Computed properties of CsYIn2I4Br2 (P1)

This crystal was modelled from CsYIn2Br6 (R3) by replacing 66.7% of the Br by I in an ordered pattern.

The geometry is from PBEsol (our DFT code, 420 eV cutoff). Single-point runs followed with the hybrid HSE06 (our DFT code). Values from the machine-learned potential MACE-MPA-0 follow a separate relaxation.

Computing times, on virtual CPUs of a shared AMD EPYC server
Method | k-points | One run
PBEsol (our DFT code) | 4×4×4 | 2.4 min on 1 CPU
r2SCAN (our DFT code) | 4×4×4 | 77 s on 2 CPUs
mTASK (VASP) | 4×4×4 | not given
r2SCAN0 (VASP) | 2×2×2 | not given
HSE06 (our DFT code) | 2×2×2 | 92 s on 1 CPU
MACE-MPA-0 | n/a | under 1 s on 1 CPU
One run is the wall time to compute the 10-atom cell from scratch, at fixed geometry with those k-points, plus any analysis of its bands, orbitals and charges, which differs between methods.

Spin-orbit coupling is left out of the properties listed below, though the crystal holds I. The formation energy's elemental references include the Br2 molecule and the I2 molecule.

Triclinic, P1 (No. 1), with a = 8.261 Å, b = 8.300 Å, c = 8.653 Å, α = 63.0°, β = 62.6°, γ = 62.0°
I (0.428, 0.156, 0.656), (0.769, 0.427, 0.659), (0.174, 0.734, 0.681), (0.349, 0.558, 0.178)
Br (0.560, 0.879, 0.207), (0.878, 0.374, 0.191)
Y (0.528, 0.521, 0.435)
In (0.711, 0.720, 0.867), (0.195, 0.182, 0.407)
Cs (0.972, 0.011, 0.032)

Property | Method and value
Band gap (eV) | PBEsol gives 2.24, HSE06 gives 2.97
Formation energy (eV/atom) | PBEsol gives −1.304, MACE-MPA-0 gives −1.343
Volume per atom (Å³) | PBEsol gives 44.30, MACE-MPA-0 gives 49.87
Bulk modulus (GPa) | PBEsol gives 11, MACE-MPA-0 gives 8
Harmonic-mean electron mass (m_e) | PBEsol gives 1.661

In PBEsol the gap is indirect; the valence edge is mainly I p and In s; the conduction edge is mainly Y d. r2SCAN0 typically makes a semiconductor's gap 0.7 eV too wide. The hybrid r2SCAN0 in the program VASP disagrees on the band gap, giving 3.85 eV.

At 0 K, PBEsol finds a vibration that is very soft or unstable.